Relaxed structures: Hf2Co3NiSi4

In Hf2Co3NiSi4, every Hf atom was replaced by Zr, Nb or Ta. Each began in the structure of Hf2Co3NiSi4, and the atoms and the lattice relaxed within its symmetry.

Hf2Co3NiSi4 (P-4m2), spin-polarized, relaxed in LDA (our DFT code):
{"group": "P-4m2", "cell": {"a": 3.659, "c": 9.495}, "sites": [["Co", "1a", 0, 0, 0], ["Co", "1b", 0.5, 0.5, 0], ["Co", "1d", 0, 0, 0.5], ["Hf", "2g", 0, 0.5, 0.2468], ["Ni", "1c", 0.5, 0.5, 0.5], ["Si", "2g", 0, 0.5, 0.6308], ["Si", "2g", 0, 0.5, 0.872]]}

Hf2Co3NiSi4 (P-4m2), spin-polarized, relaxed in r2SCAN (our DFT code) (doubtful):
{"group": "P-4m2", "cell": {"a": 3.715, "c": 9.562}, "sites": [["Co", "1a", 0, 0, 0], ["Co", "1b", 0.5, 0.5, 0], ["Co", "1d", 0, 0, 0.5], ["Hf", "2g", 0, 0.5, 0.2484], ["Ni", "1c", 0.5, 0.5, 0.5], ["Si", "2g", 0, 0.5, 0.6299], ["Si", "2g", 0, 0.5, 0.8724]]}

Zr2Co3NiSi4 (P-4m2), spin-polarized, relaxed in LDA (our DFT code):
{"group": "P-4m2", "cell": {"a": 3.675, "c": 9.546}, "sites": [["Co", "1a", 0, 0, 0], ["Co", "1b", 0.5, 0.5, 0], ["Co", "1d", 0, 0, 0.5], ["Ni", "1c", 0.5, 0.5, 0.5], ["Si", "2g", 0, 0.5, 0.6301], ["Si", "2g", 0, 0.5, 0.873], ["Zr", "2g", 0, 0.5, 0.2473]]}

Zr2Co3NiSi4 (P-4m2), spin-polarized, relaxed in r2SCAN (our DFT code) (doubtful):
{"group": "P-4m2", "cell": {"a": 3.738, "c": 9.603}, "sites": [["Co", "1a", 0, 0, 0], ["Co", "1b", 0.5, 0.5, 0], ["Co", "1d", 0, 0, 0.5], ["Ni", "1c", 0.5, 0.5, 0.5], ["Si", "2g", 0, 0.5, 0.6289], ["Si", "2g", 0, 0.5, 0.8735], ["Zr", "2g", 0, 0.5, 0.2491]]}

Nb2Co3NiSi4 (P-4m2), spin-polarized, relaxed in LDA (our DFT code):
{"group": "P-4m2", "cell": {"a": 3.549, "c": 9.717}, "sites": [["Co", "1a", 0, 0, 0], ["Co", "1b", 0.5, 0.5, 0], ["Co", "1d", 0, 0, 0.5], ["Nb", "2g", 0, 0.5, 0.2463], ["Ni", "1c", 0.5, 0.5, 0.5], ["Si", "2g", 0, 0.5, 0.634], ["Si", "2g", 0, 0.5, 0.8698]]}

Nb2Co3NiSi4 (P-4m2), spin-polarized, relaxed in r2SCAN (our DFT code):
{"group": "P-4m2", "cell": {"a": 3.597, "c": 9.778}, "sites": [["Co", "1a", 0, 0, 0], ["Co", "1b", 0.5, 0.5, 0], ["Co", "1d", 0, 0, 0.5], ["Nb", "2g", 0, 0.5, 0.2471], ["Ni", "1c", 0.5, 0.5, 0.5], ["Si", "2g", 0, 0.5, 0.6334], ["Si", "2g", 0, 0.5, 0.87]]}

Ta2Co3NiSi4 (P-4m2), spin-polarized, relaxed in LDA (our DFT code) (doubtful):
{"group": "P-4m2", "cell": {"a": 3.544, "c": 9.674}, "sites": [["Co", "1a", 0, 0, 0], ["Co", "1b", 0.5, 0.5, 0], ["Co", "1d", 0, 0, 0.5], ["Ni", "1c", 0.5, 0.5, 0.5], ["Si", "2g", 0, 0.5, 0.6342], ["Si", "2g", 0, 0.5, 0.8692], ["Ta", "2g", 0, 0.5, 0.2459]]}

Ta2Co3NiSi4 (P-4m2), spin-polarized, relaxed in r2SCAN (our DFT code):
{"group": "P-4m2", "cell": {"a": 3.585, "c": 9.747}, "sites": [["Co", "1a", 0, 0, 0], ["Co", "1b", 0.5, 0.5, 0], ["Co", "1d", 0, 0, 0.5], ["Ni", "1c", 0.5, 0.5, 0.5], ["Si", "2g", 0, 0.5, 0.6341], ["Si", "2g", 0, 0.5, 0.8693], ["Ta", "2g", 0, 0.5, 0.2466]]}

Ta2Co3NiSi4 (P-4m2), held on the lattice of Hf2Co3NiSi4, spin-polarized, relaxed in PBEsol (VASP):
{"group": "P-4m2", "cell": {"a": 3.693, "c": 9.56}, "sites": [["Co", "1a", 0, 0, 0], ["Co", "1b", 0.5, 0.5, 0], ["Co", "1d", 0, 0, 0.5], ["Ni", "1c", 0.5, 0.5, 0.5], ["Si", "2g", 0, 0.5, 0.6313], ["Si", "2g", 0, 0.5, 0.8711], ["Ta", "2g", 0, 0.5, 0.2463]]}

Ta2Co3NiSi4 (P-4m2), held on the lattice of Hf2Co3NiSi4, spin-polarized, relaxed in LDA (our DFT code):
{"group": "P-4m2", "cell": {"a": 3.659, "c": 9.495}, "sites": [["Co", "1a", 0, 0, 0], ["Co", "1b", 0.5, 0.5, 0], ["Co", "1d", 0, 0, 0.5], ["Ni", "1c", 0.5, 0.5, 0.5], ["Si", "2g", 0, 0.5, 0.6309], ["Si", "2g", 0, 0.5, 0.8713], ["Ta", "2g", 0, 0.5, 0.2463]]}
